Relaxed structures: Ca3Pt6PdB2

In Ca3Pt6PdB2, one Pt atom in 18 was replaced by Al, Cu or Au. All runs used one cell of 36 atoms, in which the atoms and the lattice relaxed.

Ca3Pt6PdB2 (C2/m), relaxed in r2SCAN:
{"group": "C2/m", "cell": {"a": 9.519, "b": 5.493, "c": 8.216, "beta": 112.78}, "sites": [["B", "4i", 0.1675, 0.5, 0.0034], ["Ca", "2a", 0, 0, 0], ["Ca", "4i", 0.1434, 0, 0.4301], ["Pd", "2d", 0, 0.5, 0.5], ["Pt", "4i", 0.0659, 0.5, 0.1982], ["Pt", "8j", 0.1836, 0.2507, 0.8022]]}

Ca3Pt6PdB2 (C2/m), relaxed in PBEsol:
{"group": "C2/m", "cell": {"a": 9.463, "b": 5.461, "c": 8.165, "beta": 112.78}, "sites": [["B", "4i", 0.1674, 0.5, 0.0029], ["Ca", "2a", 0, 0, 0], ["Ca", "4i", 0.1434, 0, 0.43], ["Pd", "2d", 0, 0.5, 0.5], ["Pt", "4i", 0.066, 0.5, 0.1989], ["Pt", "8j", 0.1833, 0.2508, 0.8014]]}

Ca3Pt6PdB2 (C2/m), relaxed in HSE06:
{"group": "C2/m", "cell": {"a": 9.527, "b": 5.498, "c": 8.222, "beta": 112.78}, "sites": [["B", "4i", 0.1675, 0.5, 0.0033], ["Ca", "2a", 0, 0, 0], ["Ca", "4i", 0.1435, 0, 0.4302], ["Pd", "2d", 0, 0.5, 0.5], ["Pt", "4i", 0.065, 0.5, 0.1958], ["Pt", "8j", 0.1843, 0.2507, 0.8045]]}

Ca3Pt6PdB2 (C2/m), relaxed in HISS:
{"group": "C2/m", "cell": {"a": 9.507, "b": 5.486, "c": 8.214, "beta": 112.75}, "sites": [["B", "4i", 0.1676, 0.5, 0.0035], ["Ca", "2a", 0, 0, 0], ["Ca", "4i", 0.1435, 0, 0.4301], ["Pd", "2d", 0, 0.5, 0.5], ["Pt", "4i", 0.0647, 0.5, 0.1949], ["Pt", "8j", 0.1846, 0.2507, 0.8054]]}

Al substituting for Pt in Ca3Pt6PdB2 (C2/m), 1 in 18, relaxed in r2SCAN:
36
Lattice="-2.6972 1.5572 7.5837 8.1792 -4.7223 0.0426 8.2337 4.8166 0.0213" pbc="T T T"
B 2.748 1.608 0.038
Ca 10.941 0.063 0.055
B 13.686 1.664 0.081
Pt 6.814 -2.335 1.54
Pt 9.573 -2.258 1.532
Pt 2.721 0.02 1.519
Pt 13.781 0.025 1.521
Pt 8.06 0.127 1.531
Pt 4.215 2.346 1.478
Pt 12.268 2.409 1.532
Pt 9.446 2.527 1.531
Al 6.83 2.437 1.692
Ca 5.446 -0.087 3.328
Ca 0.09 0.081 3.307
Ca 10.949 0.059 3.297
Pd 8.201 -1.529 3.822
Pd 5.599 3.147 3.785
Pd 10.95 3.232 3.822
Ca 2.799 1.621 4.339
Ca 8.267 1.607 4.422
Ca 13.7 1.613 4.381
Pt 4.124 -0.792 6.102
Pt 6.874 -0.77 6.137
Pt 9.597 -0.774 6.108
Pt 0.04 1.578 6.081
Pt 5.516 1.594 6.093
Pt 10.994 1.646 6.108
Pt 6.903 3.996 6.093
Pt 9.629 4.002 6.137
Pt 4.167 3.975 6.199
B 10.904 0.085 7.542
Ca 5.519 -3.094 7.605
B 0.012 0 7.579
B 5.477 0.021 7.6
Ca 2.731 1.521 7.583
B 5.589 3.153 7.558

Al substituting for Pt in Ca3Pt6PdB2 (C2/m), 1 in 18, relaxed in PBEsol:
36
Lattice="-2.6826 1.5488 7.5408 8.1294 -4.6935 0.0396 8.1827 4.7859 0.0198" pbc="T T T"
B 2.73 1.595 0.03
Ca 10.873 0.063 0.051
B 13.604 1.655 0.07
Pt 6.774 -2.322 1.535
Pt 9.51 -2.256 1.528
Pt 2.706 0.019 1.516
Pt 13.687 0.028 1.515
Pt 8.025 0.116 1.526
Pt 4.181 2.337 1.476
Pt 12.199 2.402 1.528
Pt 9.403 2.502 1.526
Al 6.793 2.418 1.689
Ca 5.411 -0.08 3.305
Ca 0.083 0.079 3.286
Ca 10.884 0.056 3.274
Pd 8.15 -1.521 3.798
Pd 5.547 3.137 3.766
Pd 10.883 3.212 3.798
Ca 2.776 1.61 4.314
Ca 8.218 1.595 4.395
Ca 13.614 1.608 4.354
Pt 0.037 1.57 6.039
Pt 5.479 1.587 6.048
Pt 6.856 3.972 6.048
Pt 4.096 -0.786 6.059
Pt 6.83 -0.764 6.091
Pt 9.536 -0.769 6.065
Pt 10.924 1.637 6.065
Pt 9.568 3.978 6.091
Pt 4.138 3.951 6.155
B 0.01 0.001 7.537
B 10.833 0.085 7.506
Ca 2.715 1.516 7.538
B 5.556 3.132 7.517
Ca 5.483 -3.079 7.558
B 5.441 0.022 7.557

Al substituting for Pt in Ca3Pt6PdB2 (C2/m), 1 in 18, relaxed in HSE06:
36
Lattice="-2.697 1.5571 7.5933 8.1821 -4.7239 0.0443 8.2408 4.8256 0.0221" pbc="T T T"
B 2.749 1.611 0.034
Ca 10.947 0.069 0.057
B 13.695 1.674 0.078
Pt 6.816 -2.333 1.525
Pt 9.576 -2.259 1.52
Pt 2.721 0.021 1.503
Pt 13.789 0.029 1.506
Pt 8.066 0.135 1.515
Pt 4.221 2.351 1.462
Pt 12.277 2.42 1.52
Pt 9.449 2.531 1.515
Al 6.833 2.444 1.692
Ca 5.451 -0.095 3.34
Ca 0.1 0.085 3.318
Ca 10.953 0.065 3.304
Pd 8.206 -1.525 3.828
Pd 5.615 3.147 3.783
Pd 10.957 3.24 3.828
Ca 2.807 1.625 4.346
Ca 8.273 1.612 4.433
Ca 13.711 1.616 4.39
Pt 4.126 -0.791 6.128
Pt 9.604 -0.775 6.135
Pt 0.041 1.58 6.106
Pt 5.519 1.598 6.118
Pt 11.006 1.654 6.135
Pt 6.908 4.005 6.118
Pt 6.881 -0.766 6.164
Pt 4.171 3.981 6.232
Pt 9.637 4.008 6.164
B 10.899 0.097 7.544
Ca 5.525 -3.09 7.616
B 0.013 0 7.587
B 5.481 0.022 7.61
Ca 2.731 1.518 7.594
B 5.602 3.154 7.556

Al substituting for Pt in Ca3Pt6PdB2 (C2/m), 1 in 18, relaxed in HISS:
36
Lattice="-2.6905 1.5533 7.5862 8.1641 -4.7136 0.045 8.2248 4.8186 0.0225" pbc="T T T"
B 2.744 1.609 0.035
Ca 10.925 0.071 0.058
B 13.666 1.673 0.08
Pt 6.801 -2.327 1.516
Pt 9.555 -2.252 1.513
Pt 2.714 0.023 1.494
Pt 13.762 0.031 1.499
Pt 8.047 0.139 1.507
Pt 4.214 2.347 1.454
Pt 12.252 2.419 1.513
Pt 9.427 2.529 1.507
Al 6.817 2.442 1.686
Ca 5.44 -0.1 3.339
Ca 0.106 0.087 3.317
Ca 10.927 0.069 3.302
Pd 8.189 -1.519 3.826
Pd 5.61 3.139 3.777
Pd 10.933 3.235 3.826
Ca 2.805 1.624 4.343
Ca 8.255 1.612 4.432
Ca 13.684 1.612 4.388
Pt 4.118 -0.789 6.129
Pt 9.585 -0.773 6.138
Pt 0.041 1.577 6.107
Pt 5.507 1.596 6.122
Pt 10.985 1.653 6.138
Pt 6.895 4 6.122
Pt 6.868 -0.763 6.167
Pt 4.164 3.974 6.231
Pt 9.618 4.001 6.167
B 10.876 0.099 7.533
B 5.592 3.15 7.547
Ca 5.514 -3.081 7.61
B 0.013 0.001 7.579
B 5.469 0.023 7.601
Ca 2.724 1.514 7.588

Cu substituting for Pt in Ca3Pt6PdB2 (C2/m), 1 in 18, relaxed in r2SCAN:
36
Lattice="-2.7168 1.5686 7.565 8.1877 -4.7272 0.0181 8.223 4.7884 0.009" pbc="T T T"
Ca 10.941 0.041 0.02
B 2.751 1.599 0.035
B 8.224 1.609 0.02
B 13.684 1.627 0.053
Pt 6.829 -2.35 1.519
Pt 9.574 -2.313 1.517
Pt 2.733 0.008 1.51
Pt 13.738 0.001 1.502
Pt 8.133 0.077 1.505
Pt 4.186 2.365 1.484
Cu 6.842 2.407 1.525
Pt 12.295 2.401 1.517
Pt 9.505 2.454 1.505
Ca 0.034 0.034 3.276
Ca 5.458 -0.026 3.285
Ca 10.94 0.041 3.268
Pd 8.2 -1.538 3.796
Pd 5.53 3.165 3.76
Pd 10.937 3.203 3.796
Ca 2.76 1.602 4.322
Ca 8.214 1.615 4.335
Ca 13.686 1.618 4.34
Pt 4.107 -0.786 6.076
Pt 6.855 -0.77 6.094
Pt 9.582 -0.773 6.079
Pt 0.016 1.584 6.067
Pt 5.488 1.601 6.071
Pt 10.966 1.624 6.079
Pt 4.139 3.967 6.133
Pt 6.863 3.983 6.071
Pt 9.599 3.985 6.094
B 10.942 0.04 7.54
Ca 5.485 -3.132 7.581
B 5.473 0.02 7.561
Ca 2.737 1.564 7.572
B 8.225 4.786 7.561

Cu substituting for Pt in Ca3Pt6PdB2 (C2/m), 1 in 18, relaxed in PBEsol:
36
Lattice="-2.7017 1.5599 7.5164 8.1411 -4.7003 0.0174 8.1748 4.7586 0.0087" pbc="T T T"
Ca 10.877 0.039 0.019
B 2.734 1.588 0.03
B 8.171 1.601 0.022
B 13.606 1.616 0.048
Pt 6.792 -2.337 1.515
Pt 9.518 -2.303 1.514
Pt 2.718 0.007 1.506
Pt 13.656 0 1.499
Pt 8.092 0.07 1.501
Pt 4.159 2.352 1.482
Cu 6.803 2.391 1.513
Pt 9.458 2.435 1.501
Pt 12.226 2.387 1.514
Ca 10.879 0.038 3.247
Ca 0.03 0.03 3.253
Ca 5.427 -0.021 3.262
Pd 5.493 3.147 3.737
Pd 8.153 -1.53 3.772
Pd 10.874 3.182 3.772
Ca 2.741 1.59 4.293
Ca 8.168 1.603 4.306
Ca 13.607 1.61 4.311
Pt 4.082 -0.781 6.031
Pt 6.815 -0.766 6.047
Pt 9.525 -0.769 6.036
Pt 0.015 1.575 6.022
Pt 5.455 1.594 6.026
Pt 10.901 1.614 6.036
Pt 6.82 3.958 6.026
Pt 9.543 3.959 6.047
Pt 4.114 3.944 6.079
Ca 5.452 -3.117 7.531
B 5.441 0.02 7.516
B 10.882 0.036 7.499
Ca 2.723 1.556 7.523
B 8.176 4.756 7.516

Cu substituting for Pt in Ca3Pt6PdB2 (C2/m), 1 in 18, relaxed in HSE06:
36
Lattice="-2.7252 1.5734 7.5766 8.204 -4.7366 0.0138 8.236 4.792 0.0069" pbc="T T T"
Ca 10.961 0.036 0.015
B 2.751 1.599 0.029
B 13.707 1.628 0.043
Pt 6.843 -2.356 1.497
Pt 9.588 -2.328 1.497
Pt 2.738 0.007 1.49
Pt 13.754 -0.001 1.479
Pt 8.159 0.068 1.482
Pt 4.185 2.373 1.466
Cu 6.856 2.406 1.525
Pt 9.532 2.447 1.482
Pt 12.322 2.408 1.497
Ca 0.037 0.039 3.286
Ca 5.465 -0.033 3.293
Ca 10.954 0.04 3.27
Pd 8.214 -1.541 3.796
Pd 5.53 3.172 3.767
Pd 10.953 3.204 3.796
Ca 2.765 1.605 4.329
Ca 8.229 1.614 4.342
Ca 13.708 1.614 4.342
Pt 4.11 -0.787 6.1
Pt 6.865 -0.77 6.115
Pt 9.596 -0.779 6.102
Pt 0.012 1.589 6.093
Pt 5.49 1.604 6.095
Pt 10.984 1.626 6.102
Pt 6.868 3.991 6.095
Pt 9.611 3.986 6.115
Pt 4.141 3.974 6.169
B 10.945 0.046 7.541
Ca 5.493 -3.135 7.589
B 0.004 0.001 7.559
B 5.481 0.015 7.566
Ca 2.738 1.566 7.582
B 5.529 3.173 7.583

Cu substituting for Pt in Ca3Pt6PdB2 (C2/m), 1 in 18, relaxed in HISS:
36
Lattice="-2.7199 1.5703 7.5719 8.1872 -4.7269 0.0134 8.2193 4.7825 0.0067" pbc="T T T"
Ca 8.201 -4.699 0.013
Ca 5.451 -0.008 0.006
Ca 10.939 0.036 0.014
B 2.745 1.596 0.03
B 13.679 1.625 0.044
Pt 6.829 -2.351 1.488
Pt 9.567 -2.325 1.489
Pt 2.732 0.007 1.482
Pt 13.724 0 1.47
Pt 8.144 0.068 1.472
Pt 4.175 2.37 1.457
Cu 6.842 2.401 1.52
Pt 9.514 2.441 1.472
Pt 12.298 2.405 1.489
Ca 0.039 0.042 3.285
Ca 5.452 -0.036 3.291
Ca 10.929 0.042 3.266
Pd 8.197 -1.537 3.793
Pd 5.521 3.165 3.764
Pd 10.93 3.198 3.793
Ca 2.76 1.603 4.327
Ca 8.211 1.611 4.341
Ca 13.681 1.609 4.341
Pt 4.102 -0.785 6.103
Pt 6.851 -0.767 6.118
Pt 9.577 -0.777 6.105
Pt 0.012 1.586 6.096
Pt 5.478 1.6 6.099
Pt 10.962 1.623 6.105
Pt 6.854 3.984 6.099
Pt 9.591 3.978 6.118
Pt 4.132 3.966 6.171
B 10.921 0.046 7.534
B 0.004 0.002 7.552
B 5.469 0.014 7.559
B 5.52 3.165 7.577

Au substituting for Pt in Ca3Pt6PdB2 (C2/m), 1 in 18, relaxed in r2SCAN:
36
Lattice="-2.757 1.5918 7.5904 8.253 -4.7649 -0.0087 8.2577 4.7731 -0.0044" pbc="T T T"
B 5.502 -3.166 0.016
B 2.743 1.585 0.02
Pt 4.132 -2.376 1.492
Pt 6.885 -2.382 1.49
Pt 9.627 -2.388 1.488
Pt 2.756 -0.004 1.495
Pt 8.263 -0.009 1.469
Pt 13.761 -0.001 1.467
Pt 4.136 2.389 1.476
Pt 9.647 2.389 1.469
Au 6.9 2.377 1.651
Ca 0.027 0.042 3.287
Ca 5.481 -0.041 3.283
Ca 10.995 0.013 3.254
Pd 8.251 -1.577 3.776
Pd 5.437 3.222 3.812
Pd 11 3.183 3.776
Ca 2.761 1.604 4.324
Ca 8.263 1.59 4.343
Ca 13.753 1.583 4.315
Pt 1.374 -0.79 6.075
Pt 4.115 -0.79 6.077
Pt 6.874 -0.792 6.07
Pt 9.613 -0.795 6.066
Pt -0.008 1.6 6.082
Pt 5.495 1.594 6.071
Pt 11.003 1.613 6.066
Pt 6.876 3.985 6.071
Pt 4.124 3.98 6.163
B 5.501 -0.009 7.548
B 10.938 0.045 7.513
Ca 5.507 -3.156 7.581
B 0.009 0.008 7.552
Ca 2.737 1.577 7.585
Ca 8.252 1.596 7.578
B 5.557 3.152 7.572

Au substituting for Pt in Ca3Pt6PdB2 (C2/m), 1 in 18, relaxed in PBEsol:
36
Lattice="-2.7381 1.5809 7.5417 8.2022 -4.7356 -0.0059 8.2077 4.7451 -0.003" pbc="T T T"
B 5.468 -3.146 0.014
B 2.727 1.576 0.016
Pt 4.105 -2.361 1.492
Pt 6.844 -2.366 1.489
Pt 9.567 -2.371 1.489
Pt 2.739 -0.005 1.492
Pt 8.213 -0.009 1.472
Pt 13.675 0.001 1.471
Pt 4.11 2.376 1.477
Pt 9.59 2.375 1.472
Au 6.855 2.365 1.623
Ca 10.931 0.012 3.237
Ca 0.024 0.038 3.264
Ca 5.449 -0.037 3.261
Pd 8.201 -1.569 3.756
Pd 5.413 3.197 3.787
Pd 10.935 3.166 3.756
Ca 2.743 1.593 4.297
Ca 8.214 1.58 4.315
Ca 13.67 1.576 4.291
Pt 1.367 -0.787 6.031
Pt 4.091 -0.787 6.034
Pt 6.835 -0.787 6.028
Pt 9.556 -0.79 6.026
Pt -0.006 1.589 6.037
Pt 5.464 1.586 6.03
Pt 10.938 1.603 6.026
Pt 6.834 3.959 6.03
Pt 4.101 3.955 6.11
Ca 5.476 -3.136 7.533
B 0.01 0.007 7.509
B 5.469 -0.009 7.506
B 10.876 0.043 7.479
Ca 2.722 1.565 7.536
Ca 8.203 1.587 7.532
B 5.521 3.135 7.53

Au substituting for Pt in Ca3Pt6PdB2 (C2/m), 1 in 18, relaxed in HSE06:
36
Lattice="-2.7609 1.594 7.5986 8.2628 -4.7705 -0.0097 8.2676 4.7789 -0.0049" pbc="T T T"
B 5.508 -3.168 0.013
B 2.745 1.587 0.018
Pt 13.777 -0.001 1.449
Pt 4.136 -2.379 1.475
Pt 6.894 -2.384 1.472
Pt 9.638 -2.39 1.47
Pt 2.759 -0.005 1.477
Pt 8.272 -0.008 1.452
Pt 4.142 2.392 1.459
Pt 9.658 2.393 1.452
Au 6.907 2.381 1.633
Ca 0.031 0.046 3.294
Ca 5.486 -0.047 3.289
Ca 11.005 0.014 3.258
Pd 8.26 -1.578 3.779
Pd 5.449 3.222 3.815
Pd 11.012 3.188 3.779
Ca 2.768 1.608 4.329
Ca 8.27 1.593 4.349
Ca 13.769 1.581 4.319
Pt 1.374 -0.792 6.1
Pt 4.118 -0.791 6.102
Pt 6.883 -0.791 6.095
Pt 9.623 -0.796 6.09
Pt -0.008 1.603 6.106
Pt 5.499 1.597 6.096
Pt 11.016 1.616 6.09
Pt 6.882 3.992 6.096
Pt 4.127 3.985 6.188
B 10.946 0.049 7.518
Ca 5.513 -3.157 7.587
B 0.009 0.009 7.56
B 5.507 -0.01 7.555
Ca 2.738 1.577 7.592
Ca 8.261 1.599 7.586
B 5.569 3.153 7.574

Au substituting for Pt in Ca3Pt6PdB2 (C2/m), 1 in 18, relaxed in HISS:
36
Lattice="-2.7559 1.5911 7.5937 8.2455 -4.7605 -0.0108 8.2508 4.7698 -0.0054" pbc="T T T"
B 5.496 -3.161 0.014
B 2.739 1.584 0.019
Pt 8.254 -0.007 1.443
Pt 13.749 0 1.439
Pt 9.637 2.389 1.443
Pt 4.128 -2.374 1.466
Pt 6.879 -2.379 1.462
Pt 9.618 -2.385 1.461
Pt 2.753 -0.004 1.468
Pt 4.133 2.387 1.45
Au 6.892 2.376 1.626
Ca 0.033 0.048 3.292
Ca 5.474 -0.05 3.287
Ca 10.98 0.016 3.254
Pd 8.243 -1.574 3.775
Pd 5.439 3.215 3.812
Pd 10.989 3.182 3.775
Ca 2.764 1.606 4.327
Ca 8.252 1.591 4.347
Ca 13.741 1.577 4.316
Pt 1.37 -0.79 6.102
Pt 4.109 -0.789 6.104
Pt 6.868 -0.788 6.097
Pt 9.603 -0.793 6.092
Pt -0.009 1.6 6.109
Pt 5.486 1.594 6.099
Pt 10.993 1.614 6.092
Pt 6.867 3.985 6.099
Pt 4.118 3.978 6.19
B 5.495 -0.009 7.548
B 10.922 0.05 7.51
Ca 5.501 -3.149 7.581
B 0.008 0.009 7.553
Ca 2.731 1.574 7.587
Ca 8.243 1.596 7.58
B 5.559 3.146 7.568
